Relaxed structures: LuNi4Au

In LuNi4Au, every Ni atom was replaced by Co, Cu or Ir. Each began in the structure of LuNi4Au, and the atoms and the lattice relaxed within its symmetry.

LuNi4Au (F-43m), relaxed in r2SCAN (our DFT code):
{"group": "F-43m", "cell": {"a": 6.845}, "sites": [["Au", "4c", 0.25, 0.25, 0.25], ["Lu", "4a", 0, 0, 0], ["Ni", "16e", 0.1243, 0.1243, 0.6243]]}

LuNi4Au (F-43m), relaxed in PBEsol (our DFT code):
{"group": "F-43m", "cell": {"a": 6.813}, "sites": [["Au", "4c", 0.25, 0.25, 0.25], ["Lu", "4a", 0, 0, 0], ["Ni", "16e", 0.1245, 0.1245, 0.6245]]}

LuNi4Au (F-43m), relaxed in mBEEF (VASP):
{"group": "F-43m", "cell": {"a": 6.827}, "sites": [["Au", "4c", 0.25, 0.25, 0.25], ["Lu", "4a", 0, 0, 0], ["Ni", "16e", 0.1243, 0.1243, 0.6243]]}

LuNi4Au (F-43m), relaxed in r2SCAN+rVV10 (our DFT code):
{"group": "F-43m", "cell": {"a": 6.816}, "sites": [["Au", "4c", 0.25, 0.25, 0.25], ["Lu", "4a", 0, 0, 0], ["Ni", "16e", 0.1243, 0.1243, 0.6243]]}

LuNi4Au (F-43m), relaxed in HSE06 (our DFT code):
{"group": "F-43m", "cell": {"a": 6.867}, "sites": [["Au", "4c", 0.25, 0.25, 0.25], ["Lu", "4a", 0, 0, 0], ["Ni", "16e", 0.1242, 0.1242, 0.6242]]}

LuCo4Au (F-43m), spin-polarized, relaxed in PBEsol (our DFT code):
{"group": "F-43m", "cell": {"a": 6.839}, "sites": [["Au", "4c", 0.25, 0.25, 0.25], ["Co", "16e", 0.1243, 0.1243, 0.6243], ["Lu", "4a", 0, 0, 0]]}

LuCo4Au (F-43m), spin-polarized, relaxed in mBEEF (VASP):
{"group": "F-43m", "cell": {"a": 6.917}, "sites": [["Au", "4c", 0.25, 0.25, 0.25], ["Co", "16e", 0.1288, 0.1288, 0.6288], ["Lu", "4a", 0, 0, 0]]}

LuCo4Au (F-43m), spin-polarized, relaxed in r2SCAN+rVV10 (our DFT code):
{"group": "F-43m", "cell": {"a": 6.897}, "sites": [["Au", "4c", 0.25, 0.25, 0.25], ["Co", "16e", 0.1259, 0.1259, 0.6259], ["Lu", "4a", 0, 0, 0]]}

LuCo4Au (F-43m), spin-polarized, relaxed in HSE06 (our DFT code):
{"group": "F-43m", "cell": {"a": 7.079}, "sites": [["Au", "4c", 0.25, 0.25, 0.25], ["Co", "16e", 0.1295, 0.1295, 0.6295], ["Lu", "4a", 0, 0, 0]]}

LuCu4Au (F-43m), relaxed in PBEsol (our DFT code):
{"group": "F-43m", "cell": {"a": 6.958}, "sites": [["Au", "4c", 0.25, 0.25, 0.25], ["Cu", "16e", 0.1245, 0.1245, 0.6245], ["Lu", "4a", 0, 0, 0]]}

LuCu4Au (F-43m), relaxed in mBEEF (VASP):
{"group": "F-43m", "cell": {"a": 6.972}, "sites": [["Au", "4c", 0.25, 0.25, 0.25], ["Cu", "16e", 0.1245, 0.1245, 0.6245], ["Lu", "4a", 0, 0, 0]]}

LuCu4Au (F-43m), relaxed in r2SCAN+rVV10 (our DFT code):
{"group": "F-43m", "cell": {"a": 6.965}, "sites": [["Au", "4c", 0.25, 0.25, 0.25], ["Cu", "16e", 0.1245, 0.1245, 0.6245], ["Lu", "4a", 0, 0, 0]]}

LuCu4Au (F-43m), relaxed in HSE06 (our DFT code):
{"group": "F-43m", "cell": {"a": 7.085}, "sites": [["Au", "4c", 0.25, 0.25, 0.25], ["Cu", "16e", 0.1245, 0.1245, 0.6245], ["Lu", "4a", 0, 0, 0]]}

LuIr4Au (F-43m), unstable to distortion according to a learned potential, relaxed in PBEsol (our DFT code):
{"group": "F-43m", "cell": {"a": 7.349}, "sites": [["Au", "4c", 0.25, 0.25, 0.25], ["Ir", "16e", 0.1248, 0.1248, 0.6248], ["Lu", "4a", 0, 0, 0]]}

LuIr4Au (F-43m), unstable to distortion according to a learned potential, relaxed in mBEEF (VASP):
{"group": "F-43m", "cell": {"a": 7.298}, "sites": [["Au", "4c", 0.25, 0.25, 0.25], ["Ir", "16e", 0.1248, 0.1248, 0.6248], ["Lu", "4a", 0, 0, 0]]}

LuIr4Au (F-43m), unstable to distortion according to a learned potential, relaxed in r2SCAN+rVV10 (our DFT code):
{"group": "F-43m", "cell": {"a": 7.363}, "sites": [["Au", "4c", 0.25, 0.25, 0.25], ["Ir", "16e", 0.1248, 0.1248, 0.6248], ["Lu", "4a", 0, 0, 0]]}

LuIr4Au (F-43m), unstable to distortion according to a learned potential, relaxed in HSE06 (our DFT code):
{"group": "F-43m", "cell": {"a": 7.376}, "sites": [["Au", "4c", 0.25, 0.25, 0.25], ["Ir", "16e", 0.1247, 0.1247, 0.6247], ["Lu", "4a", 0, 0, 0]]}

LuIr4Au (F-43m), held on the lattice of LuNi4Au, relaxed in r2SCAN (our DFT code):
{"group": "F-43m", "cell": {"a": 6.845}, "sites": [["Au", "4c", 0.25, 0.25, 0.25], ["Ir", "16e", 0.1248, 0.1248, 0.6248], ["Lu", "4a", 0, 0, 0]]}

LuIr4Au (F-43m), held on the lattice of LuNi4Au, relaxed in PBEsol (our DFT code):
{"group": "F-43m", "cell": {"a": 6.813}, "sites": [["Au", "4c", 0.25, 0.25, 0.25], ["Ir", "16e", 0.1248, 0.1248, 0.6248], ["Lu", "4a", 0, 0, 0]]}

LuIr4Au (F-43m), held on the lattice of LuNi4Au, relaxed in mBEEF (VASP):
{"group": "F-43m", "cell": {"a": 6.827}, "sites": [["Au", "4c", 0.25, 0.25, 0.25], ["Ir", "16e", 0.1248, 0.1248, 0.6248], ["Lu", "4a", 0, 0, 0]]}

LuIr4Au (F-43m), held on the lattice of LuNi4Au, relaxed in r2SCAN+rVV10 (our DFT code):
{"group": "F-43m", "cell": {"a": 6.816}, "sites": [["Au", "4c", 0.25, 0.25, 0.25], ["Ir", "16e", 0.1248, 0.1248, 0.6248], ["Lu", "4a", 0, 0, 0]]}

LuIr4Au (F-43m), held on the lattice of LuNi4Au, relaxed in HSE06 (our DFT code):
{"group": "F-43m", "cell": {"a": 6.867}, "sites": [["Au", "4c", 0.25, 0.25, 0.25], ["Ir", "16e", 0.1247, 0.1247, 0.6247], ["Lu", "4a", 0, 0, 0]]}
